Relaxed structures: Sc3Au2Cu

Films of Sc3Au2Cu with (110) faces were cut to different thicknesses. Each has the bulk's composition, and bare surfaces. The in-plane lattice was held at the bulk's, and all atoms relaxed.

Sc3Au2Cu (P4/mmm), relaxed in PBEsol:
{"group": "P4/mmm", "cell": {"a": 3.312, "c": 9.914}, "sites": [["Au", "2h", 0.5, 0.5, 0.1717], ["Cu", "1d", 0.5, 0.5, 0.5], ["Sc", "1a", 0, 0, 0], ["Sc", "2g", 0, 0, 0.3431]]}

The (110) surface of Sc3Au2Cu (P4/mmm), 4.7 Å film, relaxed in r2SCAN:
12
Lattice="10.0065 0 0 0 4.7202 0 0 0 15.3423" pbc="T T F"
Sc 0 2.36 6.402
Sc 3.292 2.36 6.488
Sc 6.714 2.36 6.488
Au 1.653 0 6.666
Au 8.353 0 6.666
Cu 5.003 0 6.92
Cu 5.003 2.36 8.423
Au 1.653 2.36 8.676
Au 8.353 2.36 8.676
Sc 0 0 8.94
Sc 3.292 0 8.854
Sc 6.714 0 8.854

The (110) surface of Sc3Au2Cu (P4/mmm), 4.7 Å film, relaxed in PBEsol:
12
Lattice="9.9142 0 0 0 4.6846 0 0 0 15.3423" pbc="T T F"
Sc 0 2.342 6.393
Sc 3.271 2.342 6.488
Sc 6.644 2.342 6.488
Au 1.633 0 6.687
Au 8.281 0 6.687
Cu 4.957 0 6.92
Cu 4.957 2.342 8.423
Au 1.633 2.342 8.656
Au 8.281 2.342 8.656
Sc 0 0 8.949
Sc 3.271 0 8.855
Sc 6.644 0 8.855

The (110) surface of Sc3Au2Cu (P4/mmm), 7.0 Å film, relaxed in r2SCAN:
18
Lattice="10.0065 0 0 0 4.7202 0 0 0 17.6847" pbc="T T F"
Sc 0 2.36 6.439
Sc 3.395 2.36 6.512
Sc 6.612 2.36 6.512
Au 1.709 0 6.627
Au 8.297 0 6.627
Cu 5.003 0 6.723
Sc 0 0 8.842
Sc 3.429 0 8.842
Sc 6.577 0 8.842
Au 1.683 2.36 8.842
Cu 5.003 2.36 8.842
Au 8.324 2.36 8.842
Cu 5.003 0 10.962
Au 1.709 0 11.058
Au 8.297 0 11.058
Sc 0 2.36 11.246
Sc 3.395 2.36 11.173
Sc 6.612 2.36 11.173

The (110) surface of Sc3Au2Cu (P4/mmm), 7.0 Å film, relaxed in PBEsol:
18
Lattice="9.9142 0 0 0 4.6846 0 0 0 17.6847" pbc="T T F"
Sc 0 2.342 6.437
Sc 3.358 2.342 6.528
Sc 6.556 2.342 6.528
Au 1.693 0 6.648
Au 8.221 0 6.648
Cu 4.957 0 6.744
Sc 0 0 8.842
Sc 3.397 0 8.842
Sc 6.517 0 8.842
Au 1.655 2.342 8.842
Cu 4.957 2.342 8.842
Au 8.259 2.342 8.842
Cu 4.957 0 10.941
Au 1.693 0 11.037
Au 8.221 0 11.037
Sc 0 2.342 11.247
Sc 3.358 2.342 11.157
Sc 6.556 2.342 11.157

The (110) surface of Sc3Au2Cu (P4/mmm), 9.4 Å film, relaxed in r2SCAN:
24
Lattice="10.0065 0 0 0 4.7202 0 0 0 20.027" pbc="T T F"
Sc 0 2.36 6.371
Sc 3.369 2.36 6.456
Sc 6.637 2.36 6.456
Au 1.734 0 6.633
Au 8.273 0 6.633
Cu 5.003 0 6.791
Cu 5.003 2.36 8.583
Au 1.67 2.36 8.725
Au 8.336 2.36 8.725
Sc 0 0 8.833
Sc 3.42 0 8.895
Sc 6.586 0 8.895
Sc 3.42 2.36 11.132
Sc 6.586 2.36 11.132
Sc 0 2.36 11.194
Au 1.67 0 11.302
Au 8.336 0 11.302
Cu 5.003 0 11.444
Cu 5.003 2.36 13.236
Au 1.734 2.36 13.394
Au 8.273 2.36 13.394
Sc 3.369 0 13.571
Sc 6.637 0 13.571
Sc 0 0 13.656

The (110) surface of Sc3Au2Cu (P4/mmm), 9.4 Å film, relaxed in PBEsol:
24
Lattice="9.9142 0 0 0 4.6846 0 0 0 20.027" pbc="T T F"
Sc 0 2.342 6.375
Sc 3.338 2.342 6.472
Sc 6.577 2.342 6.472
Au 1.714 0 6.666
Au 8.2 0 6.666
Cu 4.957 0 6.826
Cu 4.957 2.342 8.59
Au 1.648 2.342 8.714
Au 8.266 2.342 8.714
Sc 0 0 8.853
Sc 3.387 0 8.913
Sc 6.528 0 8.913
Sc 3.387 2.342 11.114
Sc 6.528 2.342 11.114
Sc 0 2.342 11.174
Au 1.648 0 11.313
Au 8.266 0 11.313
Cu 4.957 0 11.437
Cu 4.957 2.342 13.201
Au 1.714 2.342 13.361
Au 8.2 2.342 13.361
Sc 3.338 0 13.555
Sc 6.577 0 13.555
Sc 0 0 13.652

The (110) surface of Sc3Au2Cu (P4/mmm), 11.7 Å film, relaxed in r2SCAN:
30
Lattice="10.0065 0 0 0 4.7202 0 0 0 22.3694" pbc="T T F"
Sc 0 2.36 6.392
Sc 3.381 2.36 6.471
Sc 6.626 2.36 6.471
Au 1.737 0 6.624
Au 8.269 0 6.624
Cu 5.003 0 6.773
Cu 5.003 2.36 8.696
Sc 0 0 8.799
Au 1.715 2.36 8.76
Au 8.291 2.36 8.76
Sc 3.42 0 8.879
Sc 6.587 0 8.879
Au 1.648 0 11.185
Cu 5.003 0 11.185
Au 8.359 0 11.185
Sc 0 2.36 11.185
Sc 3.426 2.36 11.185
Sc 6.58 2.36 11.185
Sc 3.42 0 13.49
Sc 6.587 0 13.49
Sc 0 0 13.57
Au 1.715 2.36 13.609
Au 8.291 2.36 13.609
Cu 5.003 2.36 13.674
Cu 5.003 0 15.597
Au 1.737 0 15.746
Au 8.269 0 15.746
Sc 3.381 2.36 15.899
Sc 6.626 2.36 15.899
Sc 0 2.36 15.978

The (110) surface of Sc3Au2Cu (P4/mmm), 11.7 Å film, relaxed in PBEsol:
30
Lattice="9.9142 0 0 0 4.6846 0 0 0 22.3694" pbc="T T F"
Sc 0 2.342 6.42
Sc 3.351 2.342 6.501
Sc 6.563 2.342 6.501
Au 1.721 0 6.667
Au 8.193 0 6.667
Cu 4.957 0 6.809
Cu 4.957 2.342 8.712
Sc 0 0 8.824
Au 1.696 2.342 8.78
Au 8.219 2.342 8.78
Sc 3.392 0 8.901
Sc 6.522 0 8.901
Au 1.636 0 11.185
Cu 4.957 0 11.185
Au 8.279 0 11.185
Sc 0 2.342 11.185
Sc 3.397 2.342 11.185
Sc 6.517 2.342 11.185
Sc 0 0 13.545
Sc 3.392 0 13.469
Sc 6.522 0 13.469
Au 1.696 2.342 13.59
Au 8.219 2.342 13.59
Cu 4.957 2.342 13.657
Cu 4.957 0 15.56
Au 1.721 0 15.702
Au 8.193 0 15.702
Sc 0 2.342 15.949
Sc 3.351 2.342 15.868
Sc 6.563 2.342 15.868
